Relaxed structures: Ba2CoGe2O7

One point defect at a time was put into Ba2CoGe2O7: O vacancy (next to 1 Co and 1 Ge); Co-on-Ge antisite; H interstitial. The perfect cell has 24 atoms. Its lattice was held, and the atoms relaxed.

Ba2CoGe2O7 (P-421m), spin-polarized, relaxed in r2SCAN:
{"group": "P-42_1m", "cell": {"a": 8.386, "c": 5.563}, "sites": [["Ba", "4e", 0.1654, 0.6654, 0.4923], ["Co", "2a", 0, 0, 0], ["Ge", "4e", 0.1409, 0.3591, 0.9619], ["O", "2c", 0, 0.5, 0.8419], ["O", "4e", 0.1381, 0.3619, 0.2719], ["O", "8f", 0.0797, 0.1836, 0.8142]]}

Ba2CoGe2O7 (P-421m), spin-polarized, relaxed in PBEsol:
{"group": "P-42_1m", "cell": {"a": 8.335, "c": 5.53}, "sites": [["Ba", "4e", 0.1655, 0.6655, 0.492], ["Co", "2a", 0, 0, 0], ["Ge", "4e", 0.1417, 0.3583, 0.9635], ["O", "2c", 0, 0.5, 0.8372], ["O", "4e", 0.1375, 0.3625, 0.2767], ["O", "8f", 0.0802, 0.1809, 0.8123]]}

A neutral O vacancy (next to 1 Co and 1 Ge) in Ba2CoGe2O7 (P-421m), 24-atom cell, spin-polarized, relaxed in r2SCAN:
23
Lattice="0 0 5.5631 8.3859 0 0 0 8.3859 0" pbc="T T T"
Co 8.273 0.072 0.012
Ge 1.168 3.026 0.2
Ge 7.185 5.392 0.182
O 0.023 4.258 0.856
O 0.606 1.571 1.033
O 2.662 3.489 1.005
O 5.729 4.836 1.007
O 7.656 6.885 0.998
O 2.985 7.242 1.532
O 5.361 1.113 1.569
Ba 5.448 6.934 2.674
Ba 2.882 1.409 2.762
Ba 6.953 2.857 2.763
Ba 1.345 5.625 2.849
O 1.119 3.031 4.038
O 7.192 5.389 4.021
O 5.038 2.572 4.601
O 3.438 5.714 4.571
O 1.506 7.808 4.584
O 4.285 8.338 4.725
Ge 5.69 1.046 5.384
Ge 3.008 7.244 5.363
Co 4.209 4.105 5.511

A neutral O vacancy (next to 1 Co and 1 Ge) in Ba2CoGe2O7 (P-421m), 24-atom cell, spin-polarized, relaxed in PBEsol:
23
Lattice="0 0 5.5305 8.3348 0 0 0 8.3348 0" pbc="T T T"
Co 8.207 0.084 0.013
Ge 1.168 3.007 0.186
Ge 7.128 5.364 0.169
O 0.033 4.247 0.874
O 0.605 1.549 1.037
O 2.674 3.46 1.002
O 5.672 4.791 1.008
O 7.582 6.869 0.996
O 5.335 1.094 1.588
O 2.967 7.207 1.551
Ba 2.871 1.401 2.742
Ba 6.922 2.833 2.744
Ba 5.413 6.885 2.656
Ba 1.329 5.603 2.841
O 1.115 3.024 3.983
O 7.149 5.345 3.968
O 3.405 5.655 4.544
O 5.027 2.577 4.57
O 1.467 7.767 4.552
O 4.266 8.287 4.676
Ge 2.981 7.199 5.34
Ge 5.688 1.035 5.366
Co 4.184 4.067 5.469

A neutral Co-on-Ge antisite in Ba2CoGe2O7 (P-421m), 24-atom cell, spin-polarized, relaxed in r2SCAN:
24
Lattice="0 0 5.5631 8.3859 0 0 0 8.3859 0" pbc="T T T"
Co 8.353 0.01 0.064
Co 1.208 2.976 0.148
Co 4.175 4.216 0.065
Ge 7.211 5.358 0.211
O 8.345 4.225 0.93
O 0.647 1.439 1.031
O 2.745 3.536 1.034
O 5.68 4.915 1.004
O 7.653 6.891 1.004
O 5.338 1.153 1.547
O 3.03 7.231 1.547
Ba 2.765 1.418 2.724
Ba 7.044 2.807 2.82
Ba 1.378 5.525 2.821
Ba 5.56 7.009 2.769
O 1.129 3.054 3.951
O 7.211 5.358 4.046
O 6.83 0.654 4.582
O 4.875 2.7 4.598
O 3.53 5.739 4.582
O 1.483 7.693 4.597
O 4.143 0.041 4.704
Ge 5.35 1.196 5.388
Ge 2.988 7.219 5.388

A neutral Co-on-Ge antisite in Ba2CoGe2O7 (P-421m), 24-atom cell, spin-polarized, relaxed in PBEsol:
24
Lattice="0 0 5.5305 8.3348 0 0 0 8.3348 0" pbc="T T T"
Co 8.3 0.009 0.065
Co 1.196 2.962 0.137
Co 4.15 4.193 0.065
Ge 7.166 5.327 0.206
O 0.637 1.417 1.035
O 2.741 3.521 1.035
O 8.298 4.195 0.953
O 5.626 4.889 1.018
O 7.605 6.867 1.018
O 5.304 1.141 1.562
O 3.017 7.189 1.562
Ba 2.737 1.42 2.685
Ba 7.016 2.778 2.807
Ba 1.38 5.476 2.807
Ba 5.526 6.968 2.758
O 1.125 3.032 3.904
O 7.174 5.319 4.002
O 6.802 0.643 4.54
O 3.515 5.691 4.54
O 4.105 0.053 4.647
O 4.861 2.712 4.562
O 1.446 7.632 4.561
Ge 5.32 1.196 5.364
Ge 2.962 7.173 5.363

A neutral H interstitial in Ba2CoGe2O7 (P-421m), 24-atom cell, spin-polarized, relaxed in r2SCAN:
25
Lattice="0 0 5.5631 8.3859 0 0 0 8.3859 0" pbc="T T T"
Ge 1.303 3.288 0.123
Ge 7.222 5.523 0.143
H 1.087 0.966 0.222
O 0.024 4.287 0.83
O 0.894 1.691 0.869
O 2.727 3.749 1.022
O 5.757 4.991 0.994
O 7.801 6.853 1.412
O 5.358 1.258 1.497
O 3.047 7.384 1.579
Ba 2.953 1.571 2.729
Ba 7.075 2.822 2.785
Ba 1.344 5.736 2.838
Ba 5.534 6.968 2.804
O 1.293 3.216 3.974
O 7.117 5.108 3.993
O 6.845 0.738 4.532
O 4.875 2.74 4.498
O 3.414 5.881 4.581
O 4.153 0.111 4.701
O 1.451 7.981 4.722
Ge 5.373 1.274 5.34
Ge 2.956 7.359 5.421
Co 7.937 7.8 5.418
Co 4.276 4.34 5.498

A neutral H interstitial in Ba2CoGe2O7 (P-421m), 24-atom cell, spin-polarized, relaxed in PBEsol:
25
Lattice="0 0 5.5305 8.3348 0 0 0 8.3348 0" pbc="T T T"
Ge 1.32 3.281 0.107
Ge 7.2 5.53 0.113
H 1.06 0.935 0.228
O 0.056 4.301 0.843
O 0.888 1.69 0.875
O 2.767 3.718 1.002
O 5.725 4.986 0.973
O 7.738 6.876 1.443
O 5.337 1.247 1.501
O 3.028 7.344 1.619
Ba 2.96 1.595 2.683
Ba 7.058 2.794 2.762
Ba 5.499 6.915 2.811
Ba 1.3 5.729 2.85
O 1.28 3.196 3.916
O 7.085 5.067 3.932
O 4.888 2.735 4.442
O 6.765 0.629 4.459
O 3.384 5.816 4.557
O 4.059 0.134 4.659
O 1.381 7.894 4.743
Ge 5.331 1.25 5.304
Co 4.294 4.308 5.447
Ge 2.92 7.287 5.424
Co 7.875 7.746 5.403
